Relaxed structures: In3Ga3S2Te4

In In3Ga3S2Te4, one S atom in 6 (site 1 of 2) was replaced by P or Se. All runs used one cell of 36 atoms, in which the atoms and the lattice relaxed.

In3Ga3S2Te4 (Cm), relaxed in r2SCAN+D3(BJ):
{"group": "Cm", "cell": {"a": 18.826, "b": 4.008, "c": 10.321, "beta": 107.07}, "sites": [["Ga", "2a", 0.0594, 0.5, 0.0874], ["Ga", "2a", 0.3646, 0.5, 0.5569], ["Ga", "2a", 0.4432, 0, 0.9066], ["In", "2a", 0.1318, 0, 0.4466], ["In", "2a", 0.2295, 0, 0.2945], ["In", "2a", 0.2741, 0.5, 0.7063], ["S", "2a", 0.1277, 0, 0.0677], ["S", "2a", 0.3763, 0.5, 0.9322], ["Te", "2a", 0.0285, 0.5, 0.3265], ["Te", "2a", 0.1732, 0, 0.7308], ["Te", "2a", 0.3332, 0.5, 0.2896], ["Te", "2a", 0.4586, 0, 0.6548]]}

In3Ga3S2Te4 (Cm), relaxed in rVV10:
{"group": "Cm", "cell": {"a": 18.591, "b": 4.104, "c": 10.355, "beta": 105.07}, "sites": [["Ga", "2a", 0.058, 0.5, 0.0922], ["Ga", "2a", 0.1341, 0, 0.4448], ["Ga", "2a", 0.4397, 0, 0.9139], ["In", "2a", 0.2283, 0, 0.289], ["In", "2a", 0.2683, 0.5, 0.7109], ["In", "2a", 0.3689, 0.5, 0.5513], ["S", "2a", 0.1272, 0, 0.0625], ["S", "2a", 0.3692, 0.5, 0.9377], ["Te", "2a", 0.0385, 0.5, 0.3469], ["Te", "2a", 0.1616, 0, 0.7151], ["Te", "2a", 0.3329, 0.5, 0.2654], ["Te", "2a", 0.4732, 0, 0.6705]]}

In3Ga3S2Te4 (Cm), relaxed in HSE06+D3(BJ):
{"group": "Cm", "cell": {"a": 17.927, "b": 3.962, "c": 10.096, "beta": 104.58}, "sites": [["Ga", "2a", 0.0584, 0.5, 0.0923], ["Ga", "2a", 0.1336, 0, 0.4455], ["Ga", "2a", 0.4389, 0, 0.914], ["In", "2a", 0.2306, 0, 0.2924], ["In", "2a", 0.266, 0.5, 0.7064], ["In", "2a", 0.3698, 0.5, 0.5509], ["S", "2a", 0.1295, 0, 0.0659], ["S", "2a", 0.3664, 0.5, 0.9335], ["Te", "2a", 0.0373, 0.5, 0.3458], ["Te", "2a", 0.1582, 0, 0.7136], ["Te", "2a", 0.3367, 0.5, 0.2675], ["Te", "2a", 0.4746, 0, 0.6723]]}

P substituting for S (site 1 of 2) in In3Ga3S2Te4 (Cm), 1 in 6, relaxed in r2SCAN+D3(BJ):
36
Lattice="-2.8917 0 9.6921 -9.3097 -6.0294 -0.2339 9.3097 -6.0294 0.2339" pbc="T T T"
S -7.156 -6.029 0.435
S 2.184 -8.03 0.638
S 2.184 -4.028 0.638
Ga 0.818 -10.034 0.885
Ga 0.841 -6.029 0.864
Ga 0.818 -2.025 0.885
Te -3.93 -8.034 2.484
Te -3.93 -4.025 2.484
In -5.917 -6.029 2.667
Te 5.409 -6.029 2.736
In 3.413 -8.048 2.866
In 3.413 -4.01 2.866
Te -0.218 -6.029 3.34
Te -0.211 -10.054 3.386
Te -0.211 -2.005 3.386
Ga -8.063 -6.029 4.143
Ga 1.245 -8.032 4.311
Ga 1.245 -4.026 4.311
In -4.037 -8.052 5.284
In -4.037 -4.007 5.284
In 5.241 -6.029 5.629
Te -2.466 -6.029 6.444
Te -2.486 -10.039 6.538
Te -2.486 -2.019 6.538
In -6.336 -8.033 6.768
Te -8.301 -6.029 6.779
In -6.336 -4.026 6.768
Te 0.974 -8.07 6.93
Te 0.974 -3.989 6.93
In 2.837 -6.029 7.232
Ga -3.744 -6.029 8.812
Ga -3.826 -10.066 8.899
Ga -3.826 -1.993 8.899
S -5.106 -8.009 9.008
S -5.106 -4.05 9.008
P 4.081 -6.029 9.383

P substituting for S (site 1 of 2) in In3Ga3S2Te4 (Cm), 1 in 6, relaxed in rVV10:
36
Lattice="-2.725 0 9.8005 -9.2152 -6.1726 -0.3684 9.2152 -6.1726 0.3684" pbc="T T T"
S -6.989 -6.173 0.305
S 2.245 -8.225 0.625
S 2.245 -4.121 0.625
Ga 0.846 -10.276 0.901
Ga 0.867 -6.173 0.876
Ga 0.846 -2.069 0.901
Te -3.731 -8.224 2.46
Te -3.731 -4.121 2.46
In -5.759 -6.173 2.598
Te 5.531 -6.173 2.7
In 3.486 -8.232 2.9
In 3.486 -4.113 2.9
Te -0.211 -6.173 3.4
Te -0.201 -10.287 3.456
Te -0.201 -2.058 3.456
Ga -7.945 -6.173 4.117
Ga 1.284 -8.216 4.41
Ga 1.284 -4.129 4.41
In -3.897 -8.252 5.308
In -3.897 -4.093 5.308
In 5.241 -6.173 5.718
Te -2.315 -6.173 6.493
Te -2.35 -10.301 6.59
Te -2.35 -2.045 6.59
In -6.233 -8.224 6.828
Te -8.226 -6.173 6.813
In -6.233 -4.121 6.828
Te 0.955 -8.26 7.085
Te 0.955 -4.085 7.085
In 2.842 -6.173 7.441
Ga -3.603 -6.173 8.908
Ga -3.689 -10.302 9.003
Ga -3.689 -2.043 9.003
S -5 -8.201 9.124
S -5 -4.144 9.124
P 4.083 -6.173 9.66

P substituting for S (site 1 of 2) in In3Ga3S2Te4 (Cm), 1 in 6, relaxed in HSE06+D3(BJ):
36
Lattice="-2.5957 0 9.6171 -8.8174 -5.9628 -0.3695 8.8174 -5.9628 0.3695" pbc="T T T"
S -6.639 -5.963 0.32
S 2.203 -7.942 0.663
S 2.203 -3.984 0.663
Ga 0.83 -9.92 0.877
Ga 0.849 -5.963 0.87
Ga 0.83 -2.005 0.877
Te -3.47 -7.949 2.452
Te -3.47 -3.977 2.452
In -5.448 -5.963 2.559
Te 5.366 -5.963 2.727
In 3.387 -7.951 2.899
In 3.387 -3.975 2.899
Te -0.211 -5.963 3.325
Te -0.205 -9.939 3.357
Te -0.205 -1.986 3.357
Ga -7.595 -5.963 4.013
Ga 1.228 -7.942 4.339
Ga 1.228 -3.984 4.339
In -3.718 -7.97 5.205
In -3.718 -3.956 5.205
In 5.004 -5.963 5.597
Te -2.199 -5.963 6.407
Te -2.237 -9.957 6.473
Te -2.237 -1.968 6.473
Te -7.945 -5.963 6.618
In -6.003 -7.948 6.672
In -6.003 -3.977 6.672
Te 0.842 -7.976 6.926
Te 0.842 -3.949 6.926
In 2.708 -5.963 7.255
Ga -3.539 -9.971 8.827
Ga -3.464 -5.963 8.758
Ga -3.539 -1.954 8.827
S -4.825 -7.925 8.911
S -4.825 -4 8.911
P 3.869 -5.963 9.46

Se substituting for S (site 1 of 2) in In3Ga3S2Te4 (Cm), 1 in 6, relaxed in r2SCAN+D3(BJ):
36
Lattice="-3.1135 0 9.8801 -9.4132 -6.0288 -0.0686 9.4132 -6.0288 0.0686" pbc="T T T"
S -7.3 -6.029 0.607
S 2.154 -8.025 0.699
S 2.154 -4.033 0.699
Ga 0.802 -10.026 0.922
Ga 0.805 -6.029 0.921
Ga 0.802 -2.031 0.922
Te -4.1 -8.039 2.642
Te -4.1 -4.018 2.642
In -6.075 -6.029 2.845
Te 5.318 -6.029 2.774
In 3.344 -8.036 2.952
In 3.344 -4.022 2.952
Te -0.291 -10.05 3.392
Te -0.287 -6.029 3.396
Te -0.291 -2.007 3.392
Ga -8.241 -6.029 4.304
Ga 1.161 -8.043 4.383
Ga 1.161 -4.014 4.383
In -4.202 -8.036 5.446
In -4.202 -4.021 5.446
In 5.179 -6.029 5.572
Te -2.629 -6.029 6.639
Te -2.641 -10.044 6.655
Te -2.641 -2.013 6.655
In -6.519 -8.038 6.924
Te -8.483 -6.029 6.942
In -6.519 -4.019 6.924
Te 0.907 -8.057 7.017
In 2.843 -6.029 7.012
Te 0.907 -4.001 7.017
Ga -3.941 -9.977 9.011
Ga -3.941 -6.029 9
Ga -3.941 -2.081 9.011
S -5.307 -8.006 9.18
S -5.307 -4.052 9.18
Se 4.031 -6.029 9.385

Se substituting for S (site 1 of 2) in In3Ga3S2Te4 (Cm), 1 in 6, relaxed in rVV10:
36
Lattice="-2.9249 0 9.9712 -9.2949 -6.1732 -0.2116 9.2949 -6.1732 0.2116" pbc="T T T"
S -7.118 -6.173 0.454
S 2.22 -8.215 0.691
S 2.22 -4.132 0.691
Ga 0.831 -10.266 0.934
Ga 0.836 -6.173 0.933
Ga 0.831 -2.081 0.934
Te -3.885 -8.231 2.578
Te -3.885 -4.115 2.578
In -5.897 -6.173 2.747
Te 5.411 -6.173 2.867
In 3.403 -8.23 2.999
In 3.403 -4.117 2.999
Te -0.297 -10.292 3.453
Te -0.291 -6.173 3.455
Te -0.297 -2.055 3.453
Ga -8.101 -6.173 4.257
Ga 1.181 -8.237 4.479
Ga 1.181 -4.109 4.479
In -4.044 -8.228 5.435
In -4.044 -4.118 5.435
In 5.214 -6.173 5.714
Te -2.466 -10.285 6.677
Te -2.451 -6.173 6.659
Te -2.466 -2.061 6.677
In -6.386 -8.229 6.974
Te -8.38 -6.173 6.957
In -6.386 -4.117 6.974
Te 0.89 -8.253 7.174
In 2.849 -6.173 7.206
Te 0.89 -4.094 7.174
Ga -3.774 -10.211 9.088
Ga -3.769 -6.173 9.077
Ga -3.774 -2.136 9.088
S -5.17 -8.194 9.28
S -5.17 -4.153 9.28
Se 4.043 -6.173 9.632

Se substituting for S (site 1 of 2) in In3Ga3S2Te4 (Cm), 1 in 6, relaxed in HSE06+D3(BJ):
36
Lattice="-2.7957 0 9.7334 -8.9666 -5.9589 -0.2297 8.9666 -5.9589 0.2297" pbc="T T T"
S -6.833 -5.959 0.458
S 2.173 -7.933 0.713
S 2.173 -3.985 0.713
Ga 0.812 -9.911 0.917
Ga 0.815 -5.959 0.916
Ga 0.812 -2.007 0.917
Te -3.678 -7.947 2.529
Te -3.678 -3.971 2.529
In -5.648 -5.959 2.701
Te 5.289 -5.959 2.833
In 3.321 -7.944 2.972
In 3.321 -3.974 2.972
Te -0.295 -9.936 3.362
Te -0.289 -5.959 3.366
Te -0.295 -1.982 3.362
Ga -7.812 -5.959 4.146
Ga 1.139 -7.952 4.387
Ga 1.139 -3.965 4.387
In -3.871 -7.943 5.296
In -3.871 -3.974 5.296
In 5.056 -5.959 5.589
Te -2.342 -9.93 6.531
Te -2.329 -5.959 6.516
Te -2.342 -1.988 6.531
In -6.17 -7.946 6.757
Te -8.119 -5.959 6.761
In -6.17 -3.972 6.757
Te 0.82 -7.967 6.998
In 2.736 -5.959 7
Te 0.82 -3.951 6.998
Ga -3.631 -9.863 8.869
Ga -3.63 -5.959 8.859
Ga -3.631 -2.055 8.869
S -5.002 -7.913 9.014
S -5.002 -4.004 9.014
Se 3.887 -5.959 9.368
